Crystal record: VCo3 (I4/mmm)

VCo3 was built from VNi3 (I4/mmm) by replacing Ni by Co.

Structure relaxed by PBEsol in the program VASP. Also run on that structure: PBE (Quantum ESPRESSO) and all-electron LDA (FLEUR). Relaxed separately: the machine-learned potential MACE-MPA-0.

Computing times, on virtual CPUs of a shared server
Method | k-points | One run
PBEsol (VASP) | 14×14×14 | not given
PBE (Quantum ESPRESSO) | 14×14×14 | 3.3 min on 6 CPUs
LDA (FLEUR) | 14×14×14 | not given
MACE-MPA-0 | n/a | under 1 s on 1 CPU
One run is the wall time to compute the 4-atom cell from scratch, at fixed geometry with those k-points, plus any analysis of its bands, orbitals and charges, which differs between methods.

The density of states is a broadened average over interpolated bands, and can be 20% or more from the value at the Fermi level itself. The Fermi velocity is from interpolated bands, which at times puts it 10 to 20% too low. Bulk VCo3 was computed with parallel spins. At its relaxed geometry under PBEsol, one antiparallel start ends within 15 meV per magnetic atom, so the true order is left open.

Formation energy (eV/atom): PBEsol gives −0.153, MACE-MPA-0 gives −0.126
Spin moment per atom (μB): PBEsol gives 0.47, PBE gives 0.56, LDA gives 0.28
Volume per atom (Å³): PBEsol gives 10.57, MACE-MPA-0 gives 11.07
Bulk modulus (GPa): MACE-MPA-0 gives 221
Density of states at E_F (states/eV per atom): PBEsol gives 1.13, PBE gives 1.07, LDA gives 1.32
Mean Fermi velocity (10⁵ m/s): PBEsol gives 2.3, PBE gives 2.5, LDA gives 2.1

It has no band gap in PBEsol, and the states at the Fermi level are mainly Co d.

At 0 K, MACE-MPA-0 finds no imaginary vibration in a supercell of 32 atoms.

The crystal is tetragonal (I4/mmm). Its primitive cell in JSON:
{"lattice_angstrom": [[-1.7367, 1.7367, 3.5049], [1.7367, -1.7367, 3.5049], [1.7367, 1.7367, -3.5049]], "species": ["V", "Co", "Co", "Co"], "fractional": [[0.0, 0.0, 0.0], [0.75, 0.25, 0.5], [0.25, 0.75, 0.5], [0.5, 0.5, 0.0]]}